Relaxed structures: YZr2Pd9

One point defect at a time was put into YZr2Pd9: Zr-on-Pd antisite (site 1 of 4); Pd vacancy (site 2 of 4). The perfect cell has 24 atoms. Its lattice was held, and the atoms relaxed.

YZr2Pd9 (P4/mmm), relaxed in r2SCAN (our DFT code):
{"group": "P4/mmm", "cell": {"a": 4.029, "c": 12.08}, "sites": [["Pd", "1c", 0.5, 0.5, 0], ["Pd", "2e", 0, 0.5, 0.5], ["Pd", "2h", 0.5, 0.5, 0.3373], ["Pd", "4i", 0, 0.5, 0.1748], ["Y", "1a", 0, 0, 0], ["Zr", "2g", 0, 0, 0.3335]]}

YZr2Pd9 (P4/mmm), relaxed in PBEsol (our DFT code):
{"group": "P4/mmm", "cell": {"a": 3.997, "c": 11.985}, "sites": [["Pd", "1c", 0.5, 0.5, 0], ["Pd", "2e", 0, 0.5, 0.5], ["Pd", "2h", 0.5, 0.5, 0.3371], ["Pd", "4i", 0, 0.5, 0.1743], ["Y", "1a", 0, 0, 0], ["Zr", "2g", 0, 0, 0.3334]]}

YZr2Pd9 (P4/mmm), relaxed in MS-PBEl (VASP):
{"group": "P4/mmm", "cell": {"a": 4.023, "c": 12.064}, "sites": [["Pd", "1c", 0.5, 0.5, 0], ["Pd", "2e", 0, 0.5, 0.5], ["Pd", "2h", 0.5, 0.5, 0.3374], ["Pd", "4i", 0, 0.5, 0.1751], ["Y", "1a", 0, 0, 0], ["Zr", "2g", 0, 0, 0.3337]]}

YZr2Pd9 (P4/mmm), relaxed in r2SCAN+rVV10+SOC (our DFT code):
{"group": "P4/mmm", "cell": {"a": 4.012, "c": 12.029}, "sites": [["Pd", "1c", 0.5, 0.5, 0], ["Pd", "2e", 0, 0.5, 0.5], ["Pd", "2h", 0.5, 0.5, 0.3372], ["Pd", "4i", 0, 0.5, 0.1744], ["Y", "1a", 0, 0, 0], ["Zr", "2g", 0, 0, 0.3335]]}

A neutral Zr-on-Pd antisite (site 1 of 4) in YZr2Pd9 (P4/mmm), 24-atom cell, relaxed in r2SCAN (our DFT code):
{"group": "I4/mmm", "cell": {"a": 5.698, "c": 24.16}, "sites": [["Pd", "2b", 0, 0, 0.5], ["Pd", "4e", 0, 0, 0.1682], ["Pd", "4e", 0, 0, 0.3297], ["Pd", "8f", 0.25, 0.25, 0.25], ["Pd", "16m", 0.2458, 0.2458, 0.4129], ["Y", "4c", 0, 0.5, 0], ["Zr", "2a", 0, 0, 0], ["Zr", "8g", 0, 0.5, 0.1673]]}

A neutral Zr-on-Pd antisite (site 1 of 4) in YZr2Pd9 (P4/mmm), 24-atom cell, relaxed in PBEsol (our DFT code):
{"group": "I4/mmm", "cell": {"a": 5.652, "c": 23.969}, "sites": [["Pd", "2b", 0, 0, 0.5], ["Pd", "4e", 0, 0, 0.1681], ["Pd", "4e", 0, 0, 0.3299], ["Pd", "8f", 0.25, 0.25, 0.25], ["Pd", "16m", 0.2461, 0.2461, 0.4129], ["Y", "4c", 0, 0.5, 0], ["Zr", "2a", 0, 0, 0], ["Zr", "8g", 0, 0.5, 0.1673]]}

A neutral Zr-on-Pd antisite (site 1 of 4) in YZr2Pd9 (P4/mmm), 24-atom cell, relaxed in MS-PBEl (VASP):
{"group": "I4/mmm", "cell": {"a": 5.69, "c": 24.128}, "sites": [["Pd", "2b", 0, 0, 0.5], ["Pd", "4e", 0, 0, 0.1681], ["Pd", "4e", 0, 0, 0.3299], ["Pd", "8f", 0.25, 0.25, 0.25], ["Pd", "16m", 0.2458, 0.2458, 0.4129], ["Y", "4c", 0, 0.5, 0], ["Zr", "2a", 0, 0, 0], ["Zr", "8g", 0, 0.5, 0.1674]]}

A neutral Zr-on-Pd antisite (site 1 of 4) in YZr2Pd9 (P4/mmm), 24-atom cell, relaxed in r2SCAN+rVV10+SOC (our DFT code):
{"group": "I4/mmm", "cell": {"a": 5.674, "c": 24.058}, "sites": [["Pd", "2b", 0, 0, 0.5], ["Pd", "4e", 0, 0, 0.1681], ["Pd", "4e", 0, 0, 0.3298], ["Pd", "8f", 0.25, 0.25, 0.25], ["Pd", "16m", 0.2458, 0.2458, 0.413], ["Y", "4c", 0, 0.5, 0], ["Zr", "2a", 0, 0, 0], ["Zr", "8g", 0, 0.5, 0.1673]]}

A neutral Pd vacancy (site 2 of 4) in YZr2Pd9 (P4/mmm), 24-atom cell, relaxed in r2SCAN (our DFT code):
{"group": "Fmmm", "cell": {"a": 8.058, "b": 8.058, "c": 24.16}, "sites": [["Pd", "4b", 0, 0, 0.5], ["Pd", "8c", 0, 0.25, 0.25], ["Pd", "8e", 0.25, 0.25, 0], ["Pd", "8i", 0, 0, 0.1618], ["Pd", "8i", 0, 0, 0.3387], ["Pd", "16j", 0.25, 0.25, 0.1616], ["Pd", "16m", 0, 0.2471, 0.0801], ["Y", "8d", 0.25, 0, 0.25], ["Zr", "16n", 0.2466, 0, 0.0822]]}

A neutral Pd vacancy (site 2 of 4) in YZr2Pd9 (P4/mmm), 24-atom cell, relaxed in PBEsol (our DFT code):
{"group": "Fmmm", "cell": {"a": 7.993, "b": 7.993, "c": 23.969}, "sites": [["Pd", "4b", 0, 0, 0.5], ["Pd", "8c", 0, 0.25, 0.25], ["Pd", "8e", 0.25, 0.25, 0], ["Pd", "8i", 0, 0, 0.162], ["Pd", "8i", 0, 0, 0.3384], ["Pd", "16j", 0.25, 0.25, 0.1618], ["Pd", "16m", 0, 0.248, 0.0803], ["Y", "8d", 0.25, 0, 0.25], ["Zr", "16n", 0.2462, 0, 0.0821]]}

A neutral Pd vacancy (site 2 of 4) in YZr2Pd9 (P4/mmm), 24-atom cell, relaxed in MS-PBEl (VASP):
{"group": "Fmmm", "cell": {"a": 8.046, "b": 8.046, "c": 24.128}, "sites": [["Pd", "4b", 0, 0, 0.5], ["Pd", "8c", 0, 0.25, 0.25], ["Pd", "8e", 0.25, 0.25, 0], ["Pd", "8i", 0, 0, 0.1615], ["Pd", "8i", 0, 0, 0.3385], ["Pd", "16j", 0.25, 0.25, 0.1615], ["Pd", "16m", 0, 0.2486, 0.0803], ["Y", "8d", 0.25, 0, 0.25], ["Zr", "16n", 0.2464, 0, 0.0821]]}

A neutral Pd vacancy (site 2 of 4) in YZr2Pd9 (P4/mmm), 24-atom cell, relaxed in r2SCAN+rVV10+SOC (our DFT code):
{"group": "Fmmm", "cell": {"a": 8.024, "b": 8.024, "c": 24.058}, "sites": [["Pd", "4b", 0, 0, 0.5], ["Pd", "8c", 0, 0.25, 0.25], ["Pd", "8e", 0.25, 0.25, 0], ["Pd", "8i", 0, 0, 0.162], ["Pd", "8i", 0, 0, 0.3386], ["Pd", "16j", 0.25, 0.25, 0.1617], ["Pd", "16m", 0, 0.2473, 0.0801], ["Y", "8d", 0.25, 0, 0.25], ["Zr", "16n", 0.2461, 0, 0.0821]]}
